Relaxed structures: NaTaN2

In NaTaN2, a fraction x of the Na atoms was replaced by Ag. Every composition used one cell of 8 atoms with 2 of these sites, and the atoms and the lattice relaxed.

NaTaN2 (I-42d), relaxed in PBEsol (VASP):
{"group": "I-42d", "cell": {"a": 5.326, "c": 8.789}, "sites": [["N", "8d", 0.1653, 0.75, 0.625], ["Na", "4a", 0, 0, 0], ["Ta", "4b", 0, 0, 0.5]]}

NaTaN2 (I-42d), relaxed in vdW-DF3-opt1 (Quantum ESPRESSO):
{"group": "I-42d", "cell": {"a": 5.307, "c": 8.777}, "sites": [["N", "8d", 0.1673, 0.75, 0.625], ["Na", "4a", 0, 0, 0], ["Ta", "4b", 0, 0, 0.5]]}

NaTaN2 (I-42d), relaxed in HSE12s (VASP):
{"group": "I-42d", "cell": {"a": 5.332, "c": 8.76}, "sites": [["N", "8d", 0.1607, 0.75, 0.625], ["Na", "4a", 0, 0, 0], ["Ta", "4b", 0, 0, 0.5]]}

NaAgTa2N4 (I-4), relaxed in vdW-DF3-opt1 (Quantum ESPRESSO):
{"group": "I-4", "cell": {"a": 5.111, "c": 9.1}, "sites": [["Ag", "2c", 0, 0.5, 0.25], ["N", "8g", 0.1789, 0.7519, 0.6264], ["Na", "2a", 0, 0, 0], ["Ta", "2b", 0, 0, 0.5], ["Ta", "2d", 0, 0.5, 0.75]]}

NaAgTa2N4 (I-4), relaxed in HSE12s (VASP):
{"group": "I-4", "cell": {"a": 5.186, "c": 9.013}, "sites": [["Ag", "2c", 0, 0.5, 0.25], ["N", "8g", 0.169, 0.7509, 0.6258], ["Na", "2a", 0, 0, 0], ["Ta", "2b", 0, 0, 0.5], ["Ta", "2d", 0, 0.5, 0.75]]}

AgTaN2 (I-42d), relaxed in vdW-DF3-opt1 (Quantum ESPRESSO):
{"group": "I-42d", "cell": {"a": 5.008, "c": 9.304}, "sites": [["Ag", "4a", 0, 0, 0], ["N", "8d", 0.1844, 0.75, 0.625], ["Ta", "4b", 0, 0, 0.5]]}

AgTaN2 (I-42d), relaxed in HSE12s (VASP):
{"group": "I-42d", "cell": {"a": 5.097, "c": 9.197}, "sites": [["Ag", "4a", 0, 0, 0], ["N", "8d", 0.1733, 0.75, 0.625], ["Ta", "4b", 0, 0, 0.5]]}
